Relaxed structures from a DFT study of interstitial Mg in ZnInGaO4 (R3m); ordered model

They can include metastable forms, forms that only their symmetry keeps from distorting, and reference structures, such as a clean host or a free molecule. Many lattices were held, and may come from another functional.

A supercell with the defect (9 Ga, 9 In, 1 Mg, 36 O and 9 Zn atoms, charge +2), relaxed in r2SCAN:
64
Lattice="-4.9757 -8.6182 0 -9.9514 0 0 3.3171 -3.8303 -8.603" pbc="T T T"
Zn -6.875 -9.71 -8.473
Zn -3.081 -9.701 -8.459
Zn -4.967 -6.432 -8.46
O -4.979 -10.41 -8.137
O -6.532 -7.72 -8.137
O -3.426 -7.721 -8.146
O 0.01 -7.656 -8.06
O -1.654 -4.777 -8.06
O -8.426 -10.607 -7.967
O -1.525 -10.609 -7.98
O 1.661 -4.783 -8.048
O -4.978 -4.63 -7.98
O -3.293 -9.588 -6.165
O -4.975 -6.674 -6.165
O -1.691 -6.721 -6.178
Ga -4.976 -10.508 -6.096
O -6.659 -9.588 -6.145
Ga -9.96 -7.657 -6.092
Ga -6.614 -7.67 -6.096
Ga -3.332 -7.668 -6.072
O -8.267 -6.723 -6.124
Ga -8.294 -4.787 -6.09
Ga -1.662 -4.795 -6.092
O -0.006 -3.795 -6.125
Ga -8.328 -10.552 -5.997
Ga -11.577 -10.541 -6.01
O -9.955 -9.557 -6.012
Ga -4.967 -4.753 -6.01
O -6.639 -3.832 -5.984
O -3.304 -3.84 -6.012
O -6.592 -7.661 -4.136
O -3.332 -7.667 -4.133
O -9.984 -7.627 -4.126
O -8.315 -4.799 -4.132
O -4.964 -4.828 -4.077
O -1.648 -4.83 -4.127
O -6.666 -1.881 -4.077
O -3.311 -1.91 -4.077
O 0.02 -1.875 -4.136
In -8.29 -6.747 -3.161
In -9.99 -3.802 -3.162
In -6.602 -3.809 -3.146
In -13.275 -9.566 -3.02
In -9.948 -9.563 -3.018
In -6.632 -9.572 -3.022
In -11.613 -6.702 -3.043
In -4.972 -6.71 -3.02
In -3.307 -3.83 -3.018
O -11.615 -8.601 -1.978
O -8.285 -8.588 -1.994
O -4.973 -8.614 -1.972
O -3.307 -5.754 -1.978
O -4.987 -2.876 -1.99
O -1.631 -2.877 -1.994
O -9.843 -5.68 -1.898
O -6.744 -5.686 -1.906
O -8.298 -2.995 -1.906
Mg -8.297 -4.788 -0.911
Zn -11.583 -8.623 -0.021
Zn -8.292 -8.586 -0.023
Zn -3.311 -5.714 -0.021
Zn -11.583 -2.883 -0.023
Zn -4.996 -2.881 -0.018
Zn -0.023 -0.01 -0.018

A supercell with the defect (25 Ga, 25 In, 1 Mg, 100 O and 25 Zn atoms, charge +2), relaxed in r2SCAN:
176
Lattice="-8.2929 -4.7879 8.603 0 9.5758 8.603 -8.2929 4.7879 -8.603" pbc="T T T"
Ga -9.952 3.83 -6.074
Ga -6.643 3.81 -6.074
Ga -8.314 6.705 -6.074
O -8.291 4.789 -6.022
O -9.951 3.83 -4.098
O -6.629 3.796 -4.098
O -8.32 6.725 -4.098
In -9.952 1.868 -3.14
In -3.308 1.91 -3.069
In -11.651 4.811 -3.14
In -8.252 4.811 -3.14
In -8.292 10.543 -3.069
In -13.284 1.906 -3.034
In -6.62 1.906 -3.034
In -4.96 4.784 -3.038
In -9.952 7.677 -3.034
In -6.63 7.676 -3.038
O -4.976 2.867 -1.987
O -6.639 5.743 -1.996
O -8.298 8.621 -1.987
O -11.5 2.936 -1.884
O -8.402 2.936 -1.883
O -9.952 5.62 -1.883
Mg -9.95 3.831 -0.86
Zn -9.952 0.028 -0.023
Zn -4.879 2.877 -0.024
Zn -13.244 5.731 -0.023
Zn -6.664 5.728 -0.021
Zn -3.319 5.745 -0.006
Zn -4.978 8.616 -0.006
Zn -8.241 8.7 -0.024
Zn -11.884 2.714 0.129
Zn -8.019 2.711 0.132
Zn -9.953 6.064 0.131
O -9.952 2.049 0.459
O -11.494 4.721 0.459
O -8.412 4.719 0.459
O -4.995 4.773 0.543
O -6.657 7.652 0.543
O -13.454 1.808 0.596
O -6.448 1.807 0.597
O -3.281 1.888 0.567
O -9.952 7.877 0.596
O -8.298 10.578 0.567
O -9.952 0.041 2.435
O -11.658 2.845 2.413
O -8.245 2.844 2.413
O -13.233 5.724 2.435
O -6.672 5.724 2.434
O -9.952 5.802 2.413
Ga -11.609 -0.951 2.52
Ga -8.295 -0.952 2.52
Ga -4.968 -0.978 2.528
O -13.284 -0.029 2.546
O -6.619 -0.03 2.547
Ga -9.952 1.936 2.51
Ga -3.296 1.917 2.528
O -14.96 2.874 2.547
O -4.943 2.873 2.547
O -1.659 2.882 2.528
Ga -14.921 4.786 2.52
Ga -11.592 4.777 2.509
Ga -8.313 4.776 2.51
Ga -4.983 4.786 2.52
Ga -1.659 4.794 2.523
O -3.327 5.741 2.496
Ga -13.265 7.656 2.52
Ga -6.64 7.656 2.52
Ga -3.319 7.66 2.513
O -11.628 8.646 2.547
O -8.276 8.646 2.547
O -4.984 8.612 2.496
Ga -4.971 10.53 2.523
Ga -11.623 10.551 2.528
Ga -8.281 10.551 2.528
O -6.626 11.486 2.528
O -3.32 0.001 2.581
Ga -13.336 1.876 2.578
Ga -6.566 1.875 2.578
Ga -9.952 7.74 2.578
O -9.952 11.488 2.581
O -9.952 1.943 4.448
O -11.586 4.773 4.447
O -8.318 4.773 4.447
O -4.982 -0.992 4.505
O -11.592 -0.948 4.472
O -8.312 -0.948 4.472
O -13.268 1.915 4.498
O -6.636 1.915 4.498
O -3.291 1.937 4.505
O -14.909 4.799 4.472
O -4.995 4.799 4.471
O -1.659 4.796 4.477
O -13.27 7.639 4.472
O -6.634 7.638 4.471
O -9.952 7.659 4.498
O -3.315 7.662 4.463
O -11.643 10.545 4.505
O -8.261 10.545 4.505
O -4.969 10.528 4.477
In -8.303 -2.877 5.534
In -3.319 5.755 5.534
In -14.936 8.612 5.534
In -4.968 8.612 5.534
In -1.659 8.618 5.538
In -9.952 0.006 5.556
In -6.651 -0.005 5.564
In -11.605 2.876 5.573
In -8.299 2.875 5.573
In -4.981 2.888 5.564
In -13.263 5.742 5.556
In -9.952 5.739 5.573
In -6.641 5.741 5.556
In -11.622 8.606 5.564
In -8.282 8.606 5.564
O -9.952 -1.918 6.609
O -6.635 -1.921 6.616
O -11.603 0.959 6.618
O -8.301 0.959 6.618
O -4.972 0.955 6.606
O -13.263 3.836 6.618
O -9.952 3.83 6.622
O -6.64 3.835 6.618
O -3.313 3.833 6.616
O -14.93 6.704 6.609
O -11.613 6.695 6.618
O -8.291 6.695 6.618
O -4.974 6.704 6.608
O -1.659 6.705 6.606
O -13.274 9.578 6.616
O -9.952 9.58 6.606
O -6.63 9.578 6.616
O -3.315 9.574 6.606
Zn -9.952 -1.911 8.576
Zn -6.731 -1.912 8.579
Zn -8.291 0.956 8.598
Zn -9.952 3.83 8.601
Zn -6.634 3.828 8.597
Zn -3.369 3.913 8.578
Zn -14.923 6.701 8.576
Zn -11.611 6.705 8.598
Zn -8.294 6.704 8.597
Zn -4.981 6.7 8.575
Zn -1.66 6.719 8.568
Zn -13.314 9.49 8.579
Zn -6.589 9.49 8.578
Zn -3.304 9.567 8.568
O -6.617 -0.015 9.146
O -11.616 2.869 9.147
O -8.288 2.869 9.147
O -4.954 2.865 9.146
O -9.952 5.751 9.147
O -11.614 8.641 9.146
O -8.289 8.641 9.146
O -8.33 -2.899 9.171
O -9.952 -0.006 9.154
O -13.274 5.747 9.154
O -6.631 5.747 9.154
O -3.314 5.79 9.17
O -14.969 8.599 9.171
O -4.935 8.599 9.17
O -1.659 8.618 9.183
O -8.284 0.953 11.099
Ga -8.293 2.872 11.116
O -9.952 3.83 11.092
O -6.627 3.824 11.099
Ga -9.952 5.746 11.116
Ga -6.64 5.742 11.126
O -11.609 6.712 11.099
O -8.295 6.712 11.099
O -4.985 6.698 11.131
O -8.296 2.874 13.066
O -9.952 5.742 13.067
O -6.643 5.741 13.08
O -8.296 4.786 15.209
Zn -8.308 4.779 17.172

A supercell with the defect (9 Ga, 9 In, 1 Mg, 36 O and 9 Zn atoms, charge +2), relaxed in HSE06:
64
Lattice="-4.9688 -8.6062 0 -9.9376 0 0 3.3125 -3.825 -8.6122" pbc="T T T"
Zn -6.856 -9.694 -8.488
Zn -3.089 -9.687 -8.477
Zn -4.966 -6.437 -8.478
O -4.973 -10.403 -8.153
O -6.529 -7.709 -8.152
O -3.419 -7.711 -8.163
O 0.006 -7.652 -8.073
O -1.656 -4.774 -8.073
O 1.657 -4.779 -8.06
O -8.407 -10.59 -7.98
O -1.533 -10.593 -7.994
O -4.972 -4.637 -7.994
O -6.646 -9.575 -6.153
O -3.294 -9.576 -6.174
O -4.97 -6.673 -6.174
O -1.691 -6.715 -6.183
Ga -4.97 -10.499 -6.104
Ga -9.949 -7.653 -6.108
Ga -6.608 -7.662 -6.104
Ga -3.328 -7.66 -6.084
O -8.258 -6.718 -6.134
Ga -8.284 -4.783 -6.106
Ga -1.664 -4.791 -6.108
O -0.009 -3.793 -6.134
Ga -11.563 -10.53 -6.027
Ga -8.317 -10.54 -6.011
O -9.944 -9.549 -6.026
Ga -4.963 -4.751 -6.026
O -6.63 -3.829 -6.002
O -3.303 -3.839 -6.026
O -6.586 -7.651 -4.145
O -3.329 -7.66 -4.147
O -9.97 -7.621 -4.139
O -8.304 -4.795 -4.146
O -4.962 -4.825 -4.093
O -1.647 -4.825 -4.139
O -6.659 -1.885 -4.093
O -3.307 -1.91 -4.094
O 0.019 -1.878 -4.145
In -8.281 -6.74 -3.178
In -9.978 -3.802 -3.178
In -6.594 -3.807 -3.164
In -11.6 -6.698 -3.067
In -13.258 -9.555 -3.042
In -9.936 -9.554 -3.04
In -6.625 -9.563 -3.041
In -4.966 -6.705 -3.043
In -3.304 -3.829 -3.04
O -11.6 -8.592 -2.004
O -8.276 -8.582 -2.021
O -4.966 -8.605 -1.998
O -3.303 -5.75 -2.005
O -4.979 -2.875 -2.02
O -1.633 -2.876 -2.021
O -9.829 -5.675 -1.921
O -6.736 -5.68 -1.93
O -8.287 -2.994 -1.93
Mg -8.286 -4.784 -0.947
Zn -11.574 -8.612 -0.039
Zn -8.283 -8.58 -0.042
Zn -4.99 -8.618 -0.035
Zn -3.308 -5.716 -0.039
Zn -4.989 -2.879 -0.039
Zn -1.636 -2.881 -0.042

A supercell with the defect (9 Ga, 9 In, 1 Mg, 36 O and 9 Zn atoms, charge +2), relaxed in PBEsol:
64
Lattice="-4.9748 -8.6167 0 -9.9497 0 0 3.3166 -3.8296 -8.5971" pbc="T T T"
Zn -6.877 -9.713 -8.475
Zn -3.08 -9.703 -8.465
Zn -4.97 -6.431 -8.466
O -3.42 -7.718 -8.152
O -4.979 -10.418 -8.144
O -6.539 -7.717 -8.143
O 0.007 -7.657 -8.069
O -1.654 -4.78 -8.069
O 1.656 -4.787 -8.056
O -8.429 -10.61 -7.975
O -1.524 -10.614 -7.989
O -4.98 -4.629 -7.989
O -6.659 -9.59 -6.157
O -3.294 -9.59 -6.177
O -4.976 -6.677 -6.177
O -1.692 -6.723 -6.187
Ga -4.976 -10.511 -6.104
Ga -9.96 -7.66 -6.1
Ga -6.616 -7.672 -6.103
Ga -3.333 -7.67 -6.081
O -8.269 -6.725 -6.13
Ga -8.295 -4.79 -6.097
Ga -1.664 -4.797 -6.1
O -0.008 -3.8 -6.131
Ga -8.328 -10.554 -6.002
Ga -11.576 -10.543 -6.018
O -9.955 -9.56 -6.02
Ga -4.968 -4.755 -6.018
O -6.64 -3.835 -5.988
O -3.306 -3.844 -6.021
O -6.592 -7.664 -4.143
O -3.333 -7.669 -4.141
O -9.985 -7.632 -4.134
O -8.315 -4.801 -4.136
O -4.963 -4.832 -4.085
O -1.652 -4.832 -4.134
O -6.665 -1.883 -4.085
O -3.312 -1.913 -4.084
O 0.016 -1.877 -4.143
In -8.29 -6.75 -3.169
In -9.991 -3.805 -3.17
In -6.601 -3.812 -3.156
In -11.613 -6.705 -3.052
In -13.275 -9.568 -3.03
In -9.948 -9.566 -3.026
In -6.633 -9.574 -3.03
In -4.973 -6.713 -3.03
In -3.308 -3.833 -3.026
O -11.615 -8.604 -1.988
O -8.285 -8.591 -2.004
O -4.974 -8.617 -1.983
O -3.309 -5.757 -1.988
O -4.987 -2.879 -2.001
O -1.633 -2.88 -2.004
O -9.85 -5.687 -1.91
O -6.736 -5.693 -1.918
O -8.298 -2.988 -1.918
Mg -8.297 -4.791 -0.93
Zn -11.581 -8.627 -0.034
Zn -8.293 -8.586 -0.035
Zn -3.313 -5.713 -0.035
Zn -11.584 -2.886 -0.035
Zn -4.998 -2.884 -0.03
Zn -0.029 -0.016 -0.033
